Relaxed structures: Co2PtNi2

Films of Co2PtNi2 with (10-11) faces were cut to different thicknesses. Each has the bulk's composition, and bare surfaces. Indices refer to the conventional cell of the ordered crystal (R-3m). The in-plane lattice was held at the bulk's, and all atoms relaxed.

Co2PtNi2 (R-3m), spin-polarized, relaxed in r2SCAN:
{"group": "R-3m", "cell": {"a": 2.58, "c": 30.969}, "sites": [["Co", "6c", 0, 0, 0.4049], ["Ni", "6c", 0, 0, 0.1988], ["Pt", "3a", 0, 0, 0]]}

The (10-11) surface of Co2PtNi2 (R-3m), 4.4 Å film, spin-polarized, relaxed in r2SCAN:
10
Lattice="2.5803 0 0 -1.2901 10.3508 0 0 0 17.0189" pbc="T T F"
Co 0 1.999 6.522
Pt 0 10.341 7.302
Ni 0 4.187 7.353
Ni 1.29 6.192 7.646
Co 1.29 2.426 8.513
Co 1.29 8.416 8.506
Ni 1.29 4.651 9.373
Pt 0 0.502 9.717
Ni 0 6.656 9.666
Co 0 8.844 10.497

The (10-11) surface of Co2PtNi2 (R-3m), 4.4 Å film, spin-polarized, relaxed in PBEsol:
10
Lattice="2.5661 0 0 -1.283 10.2468 0 0 0 17.0189" pbc="T T F"
Co 0 2.041 6.557
Pt 1.283 0.016 7.313
Ni 0 4.163 7.402
Ni 1.283 6.174 7.629
Co 1.283 2.378 8.526
Co 1.283 8.356 8.493
Ni 1.283 4.56 9.389
Ni 0 6.571 9.617
Pt 0 0.471 9.706
Co 0 8.693 10.462

The (10-11) surface of Co2PtNi2 (R-3m), 6.7 Å film, spin-polarized, relaxed in r2SCAN:
15
Lattice="2.5803 0 0 -1.2901 10.3508 0 0 0 19.2399" pbc="T T F"
Co 0 2.25 6.762
Pt 1.29 0.097 7.222
Ni 1.29 6.256 7.266
Ni 0 4.344 7.919
Co 1.29 8.402 8.259
Co 1.29 2.434 8.771
Ni 0 6.501 9.232
Pt 0 0.328 9.62
Ni 1.29 4.506 10.008
Co 0 8.573 10.469
Co 0 2.604 10.98
Ni 1.29 6.663 11.321
Pt 1.29 0.558 12.018
Ni 0 4.75 11.974
Co 1.29 8.756 12.477

The (10-11) surface of Co2PtNi2 (R-3m), 6.7 Å film, spin-polarized, relaxed in PBEsol:
15
Lattice="2.5661 0 0 -1.283 10.2468 0 0 0 19.2399" pbc="T T F"
Co 0 2.248 6.768
Pt 1.283 0.116 7.254
Ni 1.283 6.214 7.27
Ni 0 4.304 7.899
Co 1.283 8.318 8.297
Co 1.283 2.405 8.758
Ni 0 6.449 9.256
Pt 0 0.325 9.62
Ni 1.283 4.446 9.984
Co 0 8.49 10.482
Co 0 2.578 10.943
Ni 1.283 6.592 11.341
Pt 1.283 0.533 11.986
Ni 0 4.682 11.97
Co 1.283 8.648 12.472

The (10-11) surface of Co2PtNi2 (R-3m), 8.9 Å film, spin-polarized, relaxed in r2SCAN:
20
Lattice="2.5803 0 0 -1.2901 10.3508 0 0 0 21.461" pbc="T T F"
Co 0 2.253 6.79
Pt 1.29 0.078 7.188
Ni 1.29 6.232 7.304
Ni 0 4.331 7.976
Co 1.29 8.378 8.272
Co 1.29 2.43 8.796
Ni 0 6.474 9.283
Pt 0 0.29 9.567
Ni 1.29 4.512 10.095
Co 0 8.554 10.496
Co 0 2.616 10.965
Ni 1.29 6.659 11.366
Pt 1.29 0.53 11.894
Ni 0 4.697 12.178
Co 1.29 8.74 12.665
Co 1.29 2.793 13.189
Ni 0 6.839 13.485
Ni 1.29 4.938 14.157
Pt 0 0.742 14.273
Co 0 8.918 14.671

The (10-11) surface of Co2PtNi2 (R-3m), 8.9 Å film, spin-polarized, relaxed in PBEsol:
20
Lattice="2.5661 0 0 -1.283 10.2468 0 0 0 21.461" pbc="T T F"
Co 0 2.247 6.802
Pt 1.283 0.097 7.232
Ni 1.283 6.203 7.297
Ni 0 4.305 7.969
Co 1.283 8.296 8.324
Co 1.283 2.422 8.78
Ni 0 6.424 9.296
Pt 0 0.303 9.58
Ni 1.283 4.457 10.085
Co 0 8.475 10.491
Co 0 2.583 10.97
Ni 1.283 6.601 11.376
Pt 1.283 0.508 11.881
Ni 0 4.634 12.165
Co 1.283 8.636 12.681
Co 1.283 2.762 13.137
Ni 0 6.753 13.492
Pt 0 0.714 14.229
Ni 1.283 4.855 14.164
Co 0 8.811 14.659
